Relaxed structures: FeB4

Films of FeB4 with (001) faces were cut to different thicknesses. Each has the bulk's composition, and bare surfaces. The in-plane lattice was held at the bulk's, and all atoms relaxed.

The (001) surface of FeB4 (Pnnm), 4.5 Å film, relaxed in PBE (GPAW) (doubtful):
15
Lattice="4.5322 0 0 0 5.2915 0 0 0 16.0057" pbc="T T F"
B 3.28 1.644 6.595
B 1.624 2.036 6.644
B 2.908 3.255 6.644
B 1.253 3.647 6.595
Fe 2.266 0 6.785
B 3.848 0.657 8.003
B 1.055 0.994 8.003
Fe 0 2.646 8.003
B 3.477 4.297 8.003
B 0.685 4.635 8.003
Fe 2.266 0 9.221
B 3.28 1.644 9.411
B 1.624 2.036 9.361
B 2.908 3.255 9.361
B 1.253 3.647 9.411

The (001) surface of FeB4 (Pnnm), 6.0 Å film, relaxed in PBE (GPAW) (doubtful):
20
Lattice="4.5322 0 0 0 5.2915 0 0 0 17.5085" pbc="T T F"
B 3.301 1.675 6.617
B 1.647 2.039 6.606
B 2.885 3.253 6.606
B 1.232 3.617 6.617
Fe 2.266 0 6.805
B 3.837 0.667 7.972
B 1.074 1.005 7.99
B 3.458 4.287 7.99
B 0.695 4.625 7.972
Fe 0 2.646 8.147
Fe 2.266 0 9.362
B 3.34 1.641 9.518
B 1.571 1.979 9.537
B 2.961 3.312 9.537
B 1.192 3.651 9.518
Fe 0 2.646 10.703
B 3.913 0.607 10.902
B 1.035 0.971 10.891
B 3.498 4.32 10.891
B 0.619 4.685 10.902

The (001) surface of FeB4 (Pnnm), 7.5 Å film, relaxed in PBE (GPAW) (doubtful):
25
Lattice="4.5322 0 0 0 5.2915 0 0 0 19.0113" pbc="T T F"
B 3.274 1.654 6.6
B 1.642 2.046 6.628
B 2.89 3.246 6.628
B 1.258 3.637 6.6
Fe 2.266 0 6.857
B 3.845 0.67 7.973
B 1.08 1.003 8.016
Fe 0 2.646 8.029
B 3.452 4.288 8.016
B 0.687 4.621 7.973
Fe 2.266 0 9.506
B 3.393 1.663 9.506
B 1.518 1.978 9.506
B 3.015 3.314 9.506
B 1.14 3.629 9.506
B 3.845 0.67 11.038
B 1.08 1.003 10.996
Fe 0 2.646 10.983
B 3.452 4.288 10.996
B 0.687 4.621 11.038
Fe 2.266 0 12.154
B 3.274 1.654 12.411
B 1.642 2.046 12.383
B 2.89 3.246 12.383
B 1.258 3.637 12.411

The (001) surface of FeB4 (Pnnm), 9.0 Å film, relaxed in PBE (GPAW) (doubtful):
30
Lattice="4.5322 0 0 0 5.2915 0 0 0 20.5142" pbc="T T F"
B 3.278 1.658 6.595
B 1.64 2.044 6.618
B 2.892 3.247 6.618
B 1.254 3.633 6.595
Fe 2.266 0 6.836
B 3.841 0.67 7.962
B 1.078 1.004 8.002
B 3.454 4.287 8.002
B 0.691 4.621 7.962
Fe 0 2.646 8.052
Fe 2.266 0 9.454
B 3.396 1.664 9.515
B 1.523 1.972 9.512
B 3.009 3.319 9.512
B 1.136 3.627 9.515
B 3.789 0.673 11.002
B 1.13 0.981 10.999
B 3.403 4.31 10.999
B 0.743 4.618 11.002
Fe 0 2.646 11.06
Fe 2.266 0 12.463
B 3.344 1.641 12.513
B 1.188 3.65 12.513
B 1.575 1.976 12.552
B 2.957 3.316 12.552
Fe 0 2.646 13.678
B 3.907 0.602 13.896
B 1.012 0.988 13.92
B 3.52 4.304 13.92
B 0.626 4.69 13.896
